Relaxed structures: GeCu2O4

In GeCu2O4, one Cu atom in 8 was replaced by P or Mo. All runs used one cell of 28 atoms, in which the atoms and the lattice relaxed.

P substituting for Cu in GeCu2O4 (I41/amd), 1 in 8, spin-polarized, relaxed in r2SCAN:
28
Lattice="2.7836 2.634 4.2513 -2.9091 -3.0892 4.5837 5.6569 -5.687 0.1856" pbc="T T T"
P 2.808 -4.327 1.262
O 1.577 -3.126 1.346
O 3.984 -3.09 1.342
Ge 5.54 -3.017 2.431
O 2.819 -4.427 3.07
O 2.693 1.294 3.216
Cu 1.372 -0.166 3.295
O 5.561 -4.489 3.378
O 0.05 -1.626 3.373
O 2.839 -1.53 3.397
Cu 1.354 -5.871 3.554
Cu 4.211 -5.935 3.635
O 2.738 -7.229 3.743
O 5.581 -1.592 3.705
Ge 2.86 -3.002 4.344
Ge 2.696 -8.668 4.744
O 4.416 -2.93 5.433
O 6.823 -2.893 5.429
O 1.623 -3.38 5.466
Cu -0.102 -4.483 5.607
O -1.53 -3.076 5.563
Cu -0.083 -1.711 5.587
O 1.364 -0.346 5.61
Cu 5.593 -4.625 5.752
O 3.868 -5.729 5.893
Ge 2.795 -0.44 6.615
O 2.753 -1.88 7.615
Cu 1.28 -3.173 7.723

P substituting for Cu in GeCu2O4 (I41/amd), 1 in 8, spin-polarized, relaxed in PBEsol (doubtful: it relaxed to a cell whose proportions differ from the given one's by over 8%):
28
Lattice="2.7944 2.6425 4.2549 -2.9034 -3.0862 4.5685 5.6487 -5.6786 0.1888" pbc="T T T"
P 2.805 -4.321 1.26
O 1.573 -3.111 1.339
O 3.98 -3.077 1.332
Ge 5.546 -3.015 2.436
O 2.812 -4.432 3.062
O 2.705 1.297 3.181
Cu 1.377 -0.16 3.293
O 5.562 -4.497 3.401
O 0.05 -1.617 3.405
O 2.841 -1.501 3.374
Cu 1.353 -5.864 3.544
O 2.742 -7.203 3.711
Cu 4.207 -5.918 3.654
O 5.591 -1.567 3.713
Ge 2.857 -2.984 4.339
Ge 2.702 -8.659 4.718
O 4.423 -2.922 5.443
O 6.83 -2.887 5.436
O 1.613 -3.366 5.473
Cu -0.101 -4.483 5.594
O -1.51 -3.073 5.551
Cu -0.074 -1.703 5.577
O 1.361 -0.333 5.604
Cu 5.601 -4.602 5.75
O 3.887 -5.719 5.87
Ge 2.798 -0.427 6.625
O 2.758 -1.882 7.633
Cu 1.293 -3.167 7.69

Mo substituting for Cu in GeCu2O4 (I41/amd), 1 in 8, spin-polarized, relaxed in r2SCAN:
28
Lattice="2.848 2.7383 4.593 -2.8342 -2.8844 4.6648 5.7607 -5.6988 0.0875" pbc="T T T"
Mo 2.892 -4.283 1.221
Cu 2.829 -1.442 1.165
O 1.441 -2.843 1.372
O 4.372 -2.838 1.454
Ge 5.814 -2.941 2.478
O 5.77 -4.418 3.448
O 2.884 -4.317 3.408
O 0.009 -1.416 3.376
Cu 1.436 -0.064 3.474
Cu 4.342 -5.759 3.596
Cu 1.475 -5.725 3.553
O 5.748 -1.51 3.627
O 2.862 -1.409 3.586
O 2.862 1.287 3.571
O 2.916 -7.072 3.761
Ge -2.782 -2.868 4.628
Ge 2.818 -2.887 4.557
O 4.26 -2.99 5.58
O 1.392 -2.948 5.588
O 7.191 -2.984 5.663
O -1.346 -2.877 5.651
Cu 0.018 -1.507 5.806
Cu 5.803 -4.385 5.869
O 1.383 -0.136 5.961
O 4.406 -5.764 6.112
Ge 2.819 -0.145 6.984
O 2.882 -1.64 7.938
Cu 1.456 -2.953 8.104

Mo substituting for Cu in GeCu2O4 (I41/amd), 1 in 8, spin-polarized, relaxed in PBEsol (doubtful):
28
Lattice="2.8532 2.5366 4.5401 -2.7528 -2.9511 4.7238 5.925 -5.805 0.3047" pbc="T T T"
Mo 3.015 -4.366 1.371
O 1.629 -3.016 1.516
O 4.511 -3.102 1.696
Ge 5.996 -3.206 2.685
O 3.005 -4.458 3.43
O 0.081 -1.527 3.483
Cu 1.479 -0.195 3.489
O 2.877 1.136 3.495
O 2.896 -1.531 3.599
Cu 1.638 -5.841 3.733
O 5.987 -4.664 3.684
O 5.878 -1.737 3.853
O 3.132 -7.163 4.089
Cu 4.549 -5.863 4.089
Ge 2.887 -2.989 4.598
Ge 3.215 -8.704 4.981
Cu -0.08 -4.555 5.538
O 1.461 -3.205 5.631
O 4.372 -3.093 5.587
O -1.316 -2.978 5.749
O 7.254 -3.179 5.767
Cu 0.103 -1.671 5.851
O 1.521 -0.363 5.953
O 4.669 -5.941 6.376
Cu 6.211 -4.592 6.468
Ge 2.915 -0.442 7.026
Cu 1.581 -3.283 7.918
O 2.998 -1.983 7.918
